Relaxed structures: InGaAl2P4

One point defect at a time was put into InGaAl2P4: In vacancy; Li interstitial. The perfect cell has 32 atoms. Its lattice was held, and the atoms relaxed.

InGaAl2P4 (P-42m), relaxed in PBE (VASP):
{"group": "P-42m", "cell": {"a": 5.622, "c": 5.6}, "sites": [["Al", "2f", 0, 0.5, 0.5], ["Ga", "1a", 0, 0, 0], ["In", "1d", 0.5, 0.5, 0], ["P", "4n", 0.2397, 0.2397, 0.7381]]}

A neutral In vacancy in InGaAl2P4 (P-42m), 32-atom cell, spin-polarized, relaxed in PBE (VASP):
{"group": "I-42m", "cell": {"a": 11.244, "c": 11.2}, "sites": [["Al", "16j", 0.0005, 0.2465, 0.7538], ["Ga", "8i", 0.2465, 0.2465, 0.9998], ["In", "2b", 0, 0, 0.5], ["In", "4c", 0, 0.5, 0], ["P", "8i", 0.1226, 0.1226, 0.1225], ["P", "8i", 0.1313, 0.1313, 0.6307], ["P", "16j", 0.1297, 0.3681, 0.3677]]}

A neutral Li interstitial in InGaAl2P4 (P-42m), 32-atom cell, relaxed in PBE (VASP):
{"group": "I222", "cell": {"a": 11.2, "b": 11.244, "c": 11.244}, "sites": [["Al", "4e", 0.2495, 0.5, 0.5], ["Al", "4f", 0.244, 0.5, 0], ["Al", "8k", 0.2493, 0.2496, 0.7488], ["Ga", "4g", 0, 0.2504, 0], ["Ga", "4h", 0, 0.2547, 0.5], ["In", "4i", 0, 0, 0.2419], ["In", "4j", 0, 0.5, 0.2502], ["Li", "2c", 0, 0, 0.5], ["P", "8k", 0.1301, 0.369, 0.1206], ["P", "8k", 0.1319, 0.3705, 0.6203], ["P", "8k", 0.1319, 0.1293, 0.38], ["P", "8k", 0.133, 0.1318, 0.8819]]}
